Relaxed structures: MgSO4

The crystal structure of MgSO4 was changed from Cmcm to F-43m or Pmn21. The composition was held, and the atoms and the lattice relaxed within each structure's symmetry.

MgSO4 (Cmcm), relaxed in r2SCAN (VASP):
{"group": "Cmcm", "cell": {"a": 5.171, "b": 7.875, "c": 6.426}, "sites": [["Mg", "4a", 0, 0, 0], ["O", "8f", 0, 0.2492, 0.5619], ["O", "8g", 0.2345, 0.4623, 0.75], ["S", "4c", 0, 0.351, 0.75]]}

MgSO4 (Cmcm), relaxed in LDA (GPAW):
{"group": "Cmcm", "cell": {"a": 5.131, "b": 7.809, "c": 6.348}, "sites": [["Mg", "4a", 0, 0, 0], ["O", "8f", 0, 0.2502, 0.5582], ["O", "8g", 0.2368, 0.4652, 0.75], ["S", "4c", 0, 0.3525, 0.75]]}

MgSO4 (Pmn21), relaxed in r2SCAN (VASP):
{"group": "Pmn2_1", "cell": {"a": 5.883, "b": 4.686, "c": 4.606}, "sites": [["Mg", "2a", 0, 0.9273, 0.9987], ["O", "2a", 0, 0.3055, 0.2561], ["O", "2a", 0, 0.6279, 0.6674], ["O", "4b", 0.1995, 0.1781, 0.6965], ["S", "2a", 0, 0.3339, 0.5708]]}

MgSO4 (Pmn21), relaxed in PBEsol (VASP):
{"group": "Pmn2_1", "cell": {"a": 5.907, "b": 4.7, "c": 4.624}, "sites": [["Mg", "2a", 0, 0.9259, 0.9991], ["O", "2a", 0, 0.3051, 0.2549], ["O", "2a", 0, 0.6285, 0.6663], ["O", "4b", 0.1997, 0.1767, 0.6974], ["S", "2a", 0, 0.333, 0.5707]]}

MgSO4 (Pmn21), relaxed in LDA (GPAW):
{"group": "Pmn2_1", "cell": {"a": 5.831, "b": 4.633, "c": 4.559}, "sites": [["Mg", "2a", 0, 0.9281, 0.001], ["O", "2a", 0, 0.3078, 0.2511], ["O", "2a", 0, 0.6368, 0.665], ["O", "4b", 0.2013, 0.1799, 0.6992], ["S", "2a", 0, 0.3371, 0.5704]]}
